K4BrClI2 (P21/m)

K4BrClI2 was derived from K2ClI (C2/m; itself made from KCl by substitution) by making a 2 + 2 superlattice of Cl and Br (100) planes ({111} on the underlying cubic axes).

Method
LDA: plane-wave DFT (GPAW), gave the structure
PET-OMAD-S+D3(BJ): machine-learned potential, relaxed for itself

Computing times, on virtual CPUs of a shared server
Method | k-points | One run
LDA (GPAW) | 6×3×2 | 6.5 min on 2 CPUs
PET-OMAD-S+D3(BJ) | n/a | under 1 s on 1 CPU
One run is the wall time to compute the 16-atom cell from scratch, at fixed geometry with those k-points, plus any analysis of its bands, orbitals and charges, which differs between methods.

Spin-orbit coupling is left out of the properties listed below, though the crystal holds I. The formation energy's elemental references include the Br2 molecule and the I2 molecule.

Structure
data_K4BrClI2
_symmetry_space_group_name_H-M 'P21/m'
_symmetry_Int_Tables_number 11
_cell_length_a 8.001
_cell_length_b 4.593
_cell_length_c 15.221
_cell_angle_alpha 90
_cell_angle_beta 100.25
_cell_angle_gamma 90
loop_
_atom_site_label
_atom_site_fract_x
_atom_site_fract_y
_atom_site_fract_z
Br1 0.1238 0.75 0.1344
Cl1 0.1211 0.25 0.6262
K1 0.0036 0.75 0.7427
K2 0.4912 0.25 0.7446
K3 0.2245 0.25 0.0087
K4 0.2158 0.75 0.51
I1 0.6265 0.25 0.1197
I2 0.3754 0.25 0.3857

Stability
At 0 K, PET-OMAD-S+D3(BJ) finds no imaginary vibration in a supercell of 64 atoms.

Properties
Property | LDA | PET-OMAD-S+D3(BJ)
Band gap (eV) | 3.80 | n/a
Formation energy (eV/atom) | −1.907 | −1.891
Volume per atom (Å³) | 34.40 | 35.06
Bulk modulus (GPa) | n/a | 17
Harmonic-mean electron mass (m_e) | 0.340 | n/a
Harmonic-mean hole mass (m_e) | 0.98 | n/a

In LDA the gap is direct in this ordered cell; the valence edge is mainly I p.